Relaxed structures: BaZrP2O8

In BaZrP2O8, every Ba atom was replaced by Ca or Sr. Each began in the structure of BaZrP2O8, and the atoms and the lattice relaxed within its symmetry.

BaZrP2O8 (C2/m), relaxed in r2SCAN (our DFT code):
{"group": "C2/m", "cell": {"a": 8.563, "b": 5.334, "c": 7.911, "beta": 93.4}, "sites": [["Ba", "2a", 0, 0, 0], ["O", "4i", 0.1876, 0.5, 0.0998], ["O", "4i", 0.2287, 0, 0.5846], ["O", "8j", 0.0351, 0.2645, 0.3092], ["P", "4i", 0.1362, 0.5, 0.2791], ["Zr", "2c", 0, 0, 0.5]]}

BaZrP2O8 (C2/m), relaxed in LDA (Quantum ESPRESSO):
{"group": "C2/m", "cell": {"a": 8.432, "b": 5.29, "c": 7.771, "beta": 93.52}, "sites": [["Ba", "2a", 0, 0, 0], ["O", "4i", 0.1879, 0.5, 0.0949], ["O", "4i", 0.2311, 0, 0.5819], ["O", "8j", 0.0311, 0.2628, 0.3062], ["P", "4i", 0.134, 0.5, 0.2765], ["Zr", "2c", 0, 0, 0.5]]}

SrZrP2O8 (C2/m), relaxed in LDA (Quantum ESPRESSO):
{"group": "C2/m", "cell": {"a": 8.2, "b": 5.298, "c": 7.4, "beta": 92.29}, "sites": [["O", "4i", 0.2038, 0.5, 0.0826], ["O", "4i", 0.2388, 0, 0.574], ["O", "8j", 0.0269, 0.2616, 0.2923], ["P", "4i", 0.1344, 0.5, 0.2675], ["Sr", "2a", 0, 0, 0], ["Zr", "2c", 0, 0, 0.5]]}

SrZrP2O8 (C2/m), relaxed in r2SCAN+D3(BJ) (our DFT code):
{"group": "C2/m", "cell": {"a": 8.245, "b": 5.33, "c": 7.515, "beta": 92.65}, "sites": [["O", "4i", 0.2008, 0.5, 0.0878], ["O", "4i", 0.2397, 0, 0.5741], ["O", "8j", 0.0265, 0.2631, 0.2943], ["P", "4i", 0.1332, 0.5, 0.2701], ["Sr", "2a", 0, 0, 0], ["Zr", "2c", 0, 0, 0.5]]}

SrZrP2O8 (C2/m), held on the lattice of BaZrP2O8, relaxed in r2SCAN (our DFT code):
{"group": "C2/m", "cell": {"a": 8.564, "b": 5.334, "c": 7.912, "beta": 93.42}, "sites": [["O", "4i", 0.1981, 0.5, 0.0991], ["O", "4i", 0.2286, 0, 0.5834], ["O", "8j", 0.0379, 0.2625, 0.3029], ["P", "4i", 0.1395, 0.5, 0.2756], ["Sr", "2a", 0, 0, 0], ["Zr", "2c", 0, 0, 0.5]]}

SrZrP2O8 (C2/m), held on the lattice of BaZrP2O8, relaxed in PBEsol (our DFT code):
{"group": "C2/m", "cell": {"a": 8.578, "b": 5.327, "c": 7.844, "beta": 93.09}, "sites": [["O", "4i", 0.2013, 0.5, 0.0953], ["O", "4i", 0.227, 0, 0.5832], ["O", "8j", 0.0389, 0.2612, 0.3017], ["P", "4i", 0.1414, 0.5, 0.2739], ["Sr", "2a", 0, 0, 0], ["Zr", "2c", 0, 0, 0.5]]}
